Relaxed structures: SrGaF5

In SrGaF5, one F atom in 20 (site 3 of 3) was replaced by O, S or Cl. All runs used one cell of 28 atoms, in which the atoms and the lattice relaxed.

SrGaF5 (C2/c), relaxed in r2SCAN:
{"group": "C2/c", "cell": {"a": 9.255, "b": 6.656, "c": 7.778, "beta": 114.95}, "sites": [["F", "4e", 0, 0.0619, 0.75], ["F", "8f", 0.0113, 0.2818, 0.4727], ["F", "8f", 0.2177, 0.0173, 0.1113], ["Ga", "4a", 0, 0, 0], ["Sr", "4e", 0, 0.4532, 0.75]]}

SrGaF5 (C2/c), relaxed in PBEsol:
{"group": "C2/c", "cell": {"a": 9.24, "b": 6.641, "c": 7.803, "beta": 115.0}, "sites": [["F", "4e", 0, 0.0644, 0.75], ["F", "8f", 0.01, 0.2842, 0.4728], ["F", "8f", 0.2189, 0.0157, 0.1114], ["Ga", "4a", 0, 0, 0], ["Sr", "4e", 0, 0.4537, 0.75]]}

O substituting for F (site 3 of 3) in SrGaF5 (C2/c), 1 in 20, spin-polarized, relaxed in r2SCAN:
28
Lattice="-0.0091 -6.655 -0.0002 -1.3774 3.3255 -7.0697 9.2815 0.0126 -0.0057" pbc="T T T"
Ga 3.289 0.004 -7.05
F 3.077 -1.872 -6.851
F 7.699 1.458 -6.891
F 0.226 -3.44 -6.265
F 4.955 -0.124 -6.305
F 6.966 -2.903 -5.397
Sr 2.401 -3.638 -5.313
Sr 7.112 -0.312 -5.308
F 2.502 0.423 -5.265
F 4.564 -3.453 -4.302
F 0.005 -0.114 -4.332
F 1.856 -1.871 -3.719
F 6.475 1.451 -3.735
Ga 6.224 -3.322 -3.562
Ga 1.648 0.002 -3.526
F 1.422 -4.776 -3.331
F 6.068 -1.433 -3.348
O 7.923 -3.172 -2.81
F 3.286 0.129 -2.713
F 5.387 -3.739 -1.769
F 0.837 -0.422 -1.766
Sr 5.451 0.327 -1.762
Sr 0.879 -3.007 -1.738
F 7.647 0.104 -0.897
F 2.982 -3.187 -0.689
F 0.182 -4.783 -0.214
F 4.858 -1.442 -0.177
Ga 9.256 0.01 -0.025

O substituting for F (site 3 of 3) in SrGaF5 (C2/c), 1 in 20, spin-polarized, relaxed in PBEsol:
28
Lattice="-0.0133 -6.6418 -0.0007 -1.36 3.3175 -7.0889 9.2614 0.0184 -0.0218" pbc="T T T"
Ga 3.287 0.003 -7.081
F 3.095 -1.886 -6.875
F 7.712 1.448 -6.924
F 0.254 -3.42 -6.29
F 4.958 -0.105 -6.328
F 6.968 -2.874 -5.425
Sr 2.407 -3.628 -5.33
Sr 7.104 -0.304 -5.342
F 2.496 0.439 -5.29
F 4.558 -3.426 -4.327
F -0.004 -0.109 -4.342
F 6.463 1.431 -3.752
F 1.846 -1.883 -3.733
Ga 6.22 -3.316 -3.582
Ga 1.648 0.003 -3.542
F 6.093 -1.41 -3.364
F 1.428 -4.751 -3.347
O 7.91 -3.171 -2.825
F 3.297 0.121 -2.737
F 5.369 -3.751 -1.783
F 0.839 -0.434 -1.773
Sr 5.443 0.325 -1.773
Sr 0.869 -3.001 -1.75
F 7.622 0.103 -0.905
F 2.957 -3.199 -0.703
F 0.169 -4.755 -0.217
F 4.823 -1.424 -0.189
Ga 9.241 0.019 -0.039

O substituting for F (site 3 of 3) in SrGaF5 (C2/c), 1 in 20, spin-polarized, relaxed in HSE06:
28
Lattice="-0.0073 -6.6844 0.0014 -1.3739 3.3422 -7.1058 9.3022 0.0102 -0.0155" pbc="T T T"
Ga 3.299 0.002 -7.094
F 3.111 -1.881 -6.896
F 7.744 1.469 -6.94
F 0.246 -3.441 -6.313
F 4.963 -0.103 -6.34
F 7.013 -2.918 -5.42
Sr 2.42 -3.639 -5.34
Sr 7.126 -0.297 -5.347
F 2.497 0.42 -5.304
F 4.588 -3.446 -4.33
F -0.001 -0.097 -4.343
F 6.468 1.457 -3.758
F 1.837 -1.877 -3.739
Ga 6.247 -3.338 -3.583
Ga 1.651 0.004 -3.549
F 1.452 -4.798 -3.355
F 6.112 -1.443 -3.376
O 7.945 -3.213 -2.819
F 3.297 0.111 -2.746
F 5.404 -3.757 -1.781
F 0.836 -0.416 -1.778
Sr 5.465 0.31 -1.779
Sr 0.884 -3.032 -1.747
F 7.66 0.098 -0.884
F 2.99 -3.228 -0.706
F 0.172 -4.803 -0.206
F 4.841 -1.454 -0.182
Ga 9.282 0.011 -0.032

S substituting for F (site 3 of 3) in SrGaF5 (C2/c), 1 in 20, spin-polarized, relaxed in r2SCAN:
28
Lattice="0.1607 -6.3724 0.1015 -1.3803 3.326 -6.9186 9.4001 -0.2298 -0.1354" pbc="T T T"
F 4.117 1.822 -6.824
F 3.039 -1.791 -6.72
Ga 3.69 -0.013 -6.719
F 0.121 2.947 -6.487
F 5.346 -0.569 -6.262
F 7.147 -2.816 -5.394
Sr 2.417 -3.652 -5.226
Sr 7.429 -0.16 -5.138
F 3.125 0.256 -4.827
F 0.493 0.484 -4.673
F 4.539 -2.922 -4.195
F 5.666 1.203 -3.992
F 1.516 -1.851 -3.833
Ga 6.213 -3.311 -3.584
Ga 1.783 -0.016 -3.444
F 6.481 -1.459 -3.243
S 8.349 -3.987 -3.087
F 2.203 -4.571 -2.878
F 3.07 -0.615 -2.224
F 0.5 -0.278 -2.007
Sr 5.358 0.105 -1.789
F 5.465 -3.645 -1.719
Sr 1.377 -2.648 -1.444
F 7.637 0.299 -1.161
Ga 9.355 -6.488 -0.198
F 3.356 -2.7 -0.184
F 8.865 -1.969 -0.17
F 0.492 -4.448 -0.033

S substituting for F (site 3 of 3) in SrGaF5 (C2/c), 1 in 20, spin-polarized, relaxed in PBEsol:
28
Lattice="0.0333 -6.5211 0.0535 -1.3269 3.3245 -6.9671 9.4751 -0.0463 -0.1356" pbc="T T T"
F 7.758 1.496 -7.019
F 3.971 1.9 -7
Ga 3.611 0.034 -6.88
F 3.116 -1.802 -6.817
F 5.305 -0.374 -6.347
F 0.25 -3.397 -6.183
F 7.136 -2.742 -5.457
Sr 2.469 -3.589 -5.283
Sr 7.389 -0.124 -5.199
F 2.948 0.399 -5.037
F 0.3 0.122 -4.534
F 4.57 -2.926 -4.313
F 5.768 1.323 -4.001
F 1.752 -1.893 -3.714
Ga 6.218 -3.297 -3.635
Ga 1.8 -0.001 -3.47
F 6.476 -1.422 -3.273
S 8.319 -4.033 -3.213
F 1.879 -4.644 -3.108
F 3.292 -0.241 -2.409
F 5.472 -3.666 -1.794
F 0.733 -0.36 -1.831
Sr 5.523 0.255 -1.798
Sr 1.173 -2.849 -1.535
F 7.811 0.331 -1.161
F 3.222 -2.828 -0.456
Ga 9.397 -6.469 -0.151
F 0.309 -4.561 -0.079

Cl substituting for F (site 3 of 3) in SrGaF5 (C2/c), 1 in 20, relaxed in r2SCAN:
28
Lattice="0.1792 -6.4256 0.0961 -1.4793 3.355 -7.0458 9.2684 -0.2536 0.0063" pbc="T T T"
F 3.855 1.837 -6.955
F 2.905 -1.803 -6.792
Ga 3.479 -0.003 -6.827
F 0.058 3.065 -6.541
F 5.161 -0.509 -6.384
Sr 2.3 -3.677 -5.275
F 6.955 -2.88 -5.33
Sr 7.229 -0.249 -5.161
F 2.983 0.29 -4.917
F 0.346 0.476 -4.607
F 4.402 -2.977 -4.214
F 5.622 1.245 -3.988
F 1.483 -1.85 -3.868
Ga 6.073 -3.327 -3.579
Ga 1.725 -0.021 -3.467
F 6.335 -1.497 -3.206
F 2.138 -4.621 -2.924
Cl 8.144 -3.957 -2.875
F 3.075 -0.591 -2.301
F 0.526 -0.317 -1.965
F 5.307 -3.662 -1.725
Sr 5.323 0.164 -1.737
Sr 1.334 -2.729 -1.526
F 7.505 0.089 -0.914
F 0.468 -4.514 -0.063
F 3.214 -2.787 -0.12
Ga 9.285 -6.6 -0.024
F 8.871 -2.046 0.033

Cl substituting for F (site 3 of 3) in SrGaF5 (C2/c), 1 in 20, relaxed in PBEsol:
28
Lattice="0.0413 -6.5784 0.0322 -1.4526 3.3324 -7.1281 9.3297 -0.0582 0.0506" pbc="T T T"
Ga 3.369 0.022 -7.01
F 3.015 -1.846 -6.894
F 7.643 1.427 -6.918
F 5.08 -0.264 -6.446
F 0.168 -3.365 -6.322
F 6.897 -2.837 -5.396
Sr 2.323 -3.603 -5.346
Sr 7.157 -0.254 -5.24
F 2.709 0.422 -5.164
F 0.096 0.107 -4.433
F 4.395 -3.049 -4.291
F 5.805 1.364 -3.974
F 1.69 -1.878 -3.762
Ga 6.066 -3.324 -3.618
Ga 1.697 0.008 -3.508
F 6.269 -1.459 -3.258
F 1.751 -4.69 -3.187
Cl 8.111 -3.892 -2.913
F 3.276 -0.155 -2.56
F 5.318 -3.703 -1.782
F 0.767 -0.397 -1.796
Sr 5.47 0.291 -1.746
Sr 1.114 -2.913 -1.612
F 7.651 0.097 -0.862
F 3.078 -3.009 -0.418
F 0.264 -4.658 -0.133
Ga 9.296 -6.591 0.044
F 5.067 -1.431 -0.05
